Relaxed structures: RhCo

The amount of Ni in strained RhCo was varied, by putting it in place of one Co atom in cells of 36, 24 and 16 atoms. In each cell the atoms and the lattice normal to the strained plane relaxed.

Ni substituting for Co in RhCo (P-6m2), under +2% of biaxial strain in the (0001) plane, 5.56% Ni, spin-polarized, relaxed in PBEsol:
{"group": "P-6m2", "cell": {"a": 8.015, "c": 8.168}, "sites": [["Co", "1b", 0, 0, 0.5], ["Co", "1c", "1/3", "2/3", 0], ["Co", "1d", "1/3", "2/3", 0.5], ["Co", "1e", "2/3", "1/3", 0], ["Co", "1f", "2/3", "1/3", 0.5], ["Co", "6l", 0.0013, 0.3342, 0], ["Co", "6m", 0.001, 0.3333, 0.5], ["Ni", "1a", 0, 0, 0], ["Rh", "6n", 0.111, 0.5555, 0.2502], ["Rh", "6n", 0.1111, 0.2222, 0.2503], ["Rh", "6n", 0.4444, 0.2222, 0.25]]}

Ni substituting for Co in RhCo (P-6m2), under +2% of biaxial strain in the (0001) plane, 8.33% Ni, spin-polarized, relaxed in PBEsol:
{"group": "R32", "cell": {"a": 9.255, "c": 12.265}, "sites": [["Co", "6c", 0, 0, 0.1666], ["Co", "9e", 0, 0.4986, 0.5], ["Co", "18f", 0.0009, 0.499, 0.8335], ["Ni", "3b", 0, 0, 0.5], ["Rh", "9d", 0, 0.1663, 0], ["Rh", "9d", 0, 0.6666, 0], ["Rh", "18f", 0.0001, 0.1665, 0.6668]]}

Ni substituting for Co in RhCo (P-6m2), under +2% of biaxial strain in the (0001) plane, 12.5% Ni, spin-polarized, relaxed in PBEsol:
{"group": "Fmm2", "cell": {"a": 8.173, "b": 10.687, "c": 9.255}, "sites": [["Co", "4a", 0, 0, 0.1252], ["Co", "8c", 0, 0.1249, 0.8746], ["Co", "8c", 0, 0.1251, 0.3731], ["Co", "8c", 0, 0.2495, 0.1274], ["Ni", "4a", 0, 0, 0.6249], ["Rh", "8b", 0.25, 0.25, 0.4586], ["Rh", "8d", 0.2497, 0, 0.9585], ["Rh", "16e", 0.2499, 0.1248, 0.2081]]}
